Computed properties of WMo2Si2C5 (P3m1)

The starting structure is that of SiC (P3m1), with 1/5 of the Si replaced by W and 2/5 of the Si replaced by Mo in one ordered arrangement.

Method
The geometry is from r2SCAN (VASP, 520 eV cutoff) under symmetry constraints. Values from PBEsol (Quantum ESPRESSO) and the machine-learned potential PET-OMAD-S follow a separate relaxation.

Computing times, on virtual CPUs of a shared Intel Xeon server
Method | k-points | One run
r2SCAN (VASP) | 12×12×2 | not given
r2SCAN (GPAW) | 12×12×2 | 2.7 min on 6 CPUs
PBEsol (Quantum ESPRESSO) | 12×12×2 | not given
PET-OMAD-S | n/a | under 1 s on 1 CPU
One run is the wall time to compute the 10-atom cell from scratch, at fixed geometry with those k-points, plus any analysis of its bands, orbitals and charges, which differs between methods.

A machine-learned potential finds that this structure, once disturbed, distorts and gains at least 81 meV per atom. The formation energy's elemental references include diamond-cubic C. The density of states is a broadened average over interpolated bands, and can be 20% or more from the value at the Fermi level itself.

Structure
data_WMo2Si2C5
_symmetry_space_group_name_H-M 'P3m1'
_symmetry_Int_Tables_number 156
_cell_length_a 3.114
_cell_length_b 3.114
_cell_length_c 14.054
_cell_angle_alpha 90
_cell_angle_beta 90
_cell_angle_gamma 120
loop_
_atom_site_label
_atom_site_fract_x
_atom_site_fract_y
_atom_site_fract_z
C1 0 0 0.944
C2 0.6667 0.3333 0.3399
C3 0.3333 0.6667 0.1621
C4 0 0 0.5559
C5 0.3333 0.6667 0.732
Si1 0.6667 0.3333 0.2011
Si2 0.3333 0.6667 0.5964
Mo1 0 0 0.4048
Mo2 0 0 0.8046
W1 0.3333 0.6667 0.0091

Properties
Method | Formation energy (eV/atom) | Volume per atom (Å³) | Bulk modulus (GPa) | Density of states at E_F (states/eV per atom)
r2SCAN | 0.260 | 11.80 | n/a | 0.49
PBEsol | 0.326 | 11.63 | n/a | 0.53
PET-OMAD-S | 0.309 | 11.67 | 224 | n/a

It has no band gap in r2SCAN, and the states at the Fermi level are mainly Mo d and W d.

Stability
At 0 K, PET-OMAD-S finds no imaginary vibration in a supercell of 40 atoms. In r2SCAN it is unstable against its elements.